Relaxed structures: ZrTiO4

A uniaxial stress strained ZrTiO4 along [001]. Positive strain is tensile. Indices refer to the conventional cell of the ordered crystal (Cmmm). On the tetragonal axes of the simpler crystal in which Ti and Zr aren't told apart, [001] is of the type <001>. The atoms and the rest of the lattice relaxed, so that the only stress is the imposed one.

ZrTiO4 (Cmmm), unstable to distortion according to a learned potential, relaxed in LDA (Quantum ESPRESSO):
{"group": "Cmmm", "cell": {"a": 6.589, "b": 6.65, "c": 3.085}, "sites": [["O", "4g", 0.2063, 0, 0], ["O", "4j", 0, 0.314, 0.5], ["Ti", "2b", 0, 0.5, 0], ["Zr", "2d", 0, 0, 0.5]]}

ZrTiO4 (Cmmm), -1.5% uniaxial strain along [001], relaxed in LDA (Quantum ESPRESSO):
{"group": "Cmmm", "cell": {"a": 6.631, "b": 6.675, "c": 3.039}, "sites": [["O", "4g", 0.2072, 0, 0], ["O", "4j", 0, 0.3135, 0.5], ["Ti", "2b", 0, 0.5, 0], ["Zr", "2d", 0, 0, 0.5]]}

ZrTiO4 (Cmmm), +1.5% uniaxial strain along [001], relaxed in LDA (Quantum ESPRESSO):
{"group": "Cmmm", "cell": {"a": 6.547, "b": 6.625, "c": 3.132}, "sites": [["O", "4g", 0.2056, 0, 0], ["O", "4j", 0, 0.3144, 0.5], ["Ti", "2b", 0, 0.5, 0], ["Zr", "2d", 0, 0, 0.5]]}

ZrTiO4 (Cmmm), +3% uniaxial strain along [001], relaxed in LDA (Quantum ESPRESSO):
{"group": "Cmmm", "cell": {"a": 6.505, "b": 6.601, "c": 3.178}, "sites": [["O", "4g", 0.2048, 0, 0], ["O", "4j", 0, 0.3147, 0.5], ["Ti", "2b", 0, 0.5, 0], ["Zr", "2d", 0, 0, 0.5]]}

ZrTiO4 (Cmmm), +3% uniaxial strain along [001], other dimensions held, relaxed in LDA (Quantum ESPRESSO):
{"group": "Cmmm", "cell": {"a": 6.589, "b": 6.65, "c": 3.178}, "sites": [["O", "4g", 0.2048, 0, 0], ["O", "4j", 0, 0.3149, 0.5], ["Ti", "2b", 0, 0.5, 0], ["Zr", "2d", 0, 0, 0.5]]}
